Crystal record: PbZrS3 (Pm-3m)

PbZrS3 was derived from PbZrO3 (Pm-3m) by replacing O by S.

How was it computed?
We optimised the atoms and lattice with plane-wave HSE06 in VASP, keeping the symmetry. We then ran the hybrid r2SCANh+SOC (our DFT code) on the result. For comparison we relaxed it with r2SCAN (VASP).

Computing times, on virtual CPUs of a shared Intel Xeon server
Method | k-points | One run
HSE06 (VASP) | 3×3×3 | not given
r2SCAN (VASP) | 5×5×5 | not given
TPSS (VASP) | 5×5×5 | not given
SCAN+rVV10 (VASP) | 5×5×5 | not given
r2SCANh+SOC (our DFT code) | 3×3×3 | 80 s on 2 CPUs
RPA@r2SCAN (VASP) | n/a | not given
HSE06+BSE (VASP) | 7×7×7 | not given
One run is the wall time to compute the 5-atom cell from scratch, at fixed geometry with those k-points, plus any analysis of its bands, orbitals and charges, which differs between methods. Semilocal runs correct the energies, forces and stresses of HSE06 (VASP) for a coarse k-mesh, and a single run's time leaves them out. The time of a method with +BSE in its name includes its semilocal bands and screening, but not the run whose gap it borrows. The RPA's time for a cell covers about twenty starts of its program, on the primitive cell and several k-meshes, which count as one run.

A machine-learned potential finds that this structure, once disturbed, distorts and gains at least 201 meV per atom. The formation energy's elemental references include the S8 molecule. Optical values are for the mean permittivity over polarisations, from direct transitions, broadened by 0.1 eV or more, and lack excitons, local fields and phonons. They have a k-mesh of their own (14×14×14), which can leave them a few per cent off. For r2SCANh+SOC they come from the transitions of r2SCAN, all moved by the difference between the direct gaps, which can jump by a few tenths of an eV where that gap changes its k-point or its bands. For HSE06 they come from its own bands, often on a coarser mesh. The onset of absorption is not the band gap. In tests on known crystals, it was typically 23% too low in PBEsol and 8% too low in r2SCAN, but 9% too high with the hybrid HSE06. r2SCANh is a global hybrid on r2SCAN. The HSE06 k-mesh is coarse, which can put its gap about 0.05 eV off.

Where are the atoms?
data_PbZrS3
_symmetry_space_group_name_H-M 'Pm-3m'
_symmetry_Int_Tables_number 221
_cell_length_a 4.968
_cell_length_b 4.968
_cell_length_c 4.968
_cell_angle_alpha 90
_cell_angle_beta 90
_cell_angle_gamma 90
loop_
_atom_site_label
_atom_site_fract_x
_atom_site_fract_y
_atom_site_fract_z
S1 0 0.5 0.5
Zr1 0.5 0.5 0.5
Pb1 0 0 0

What is known of its stability?
At 0 K, PBEsol in the program VASP finds it unstable, with imaginary vibration at the zone centre (down to 124i cm⁻¹). The RPA's numerical error is about 5 meV per atom in a crystal with a clear gap and 15 in one without, or at times three times that, so it doesn't resolve smaller differences. In RPA@r2SCAN (VASP), at the HSE06 geometry, this crystal's formation energy from the elements is −1.130 eV/atom.

What does the calculation predict?
Band gap (eV): HSE06 gives 1.20, r2SCAN gives 0.85, r2SCANh+SOC gives 1.11
Formation energy (eV/atom): HSE06 gives −1.004, r2SCAN gives −1.110
Volume per atom (Å³): HSE06 gives 24.52, r2SCAN gives 24.80
Onset of strong absorption (10 per μm), in eV: HSE06 gives 2.21, r2SCAN gives 1.74, r2SCANh+SOC gives 1.78

In HSE06 the gap is indirect; the conduction edge is mainly Zr d. Local-orbital LDA in the program CP2K disagrees on the band gap, giving 0.27 eV. LDA in the program ABINIT disagrees on the band gap, giving 0.35 eV. Auxiliary-field quantum Monte Carlo (AFQMC, in our DFT code with VASP) gives a volume of 24.26 Å³ per atom and a bulk modulus of 86 GPa. AFQMC's volume is from its energies at three volumes, and by tests on known crystals is good to about 1%, and its bulk modulus to about 7%.

What has been measured?
A sample of this composition has been made, with a cell that fits Pnma (quoted by Paar et al., 2000).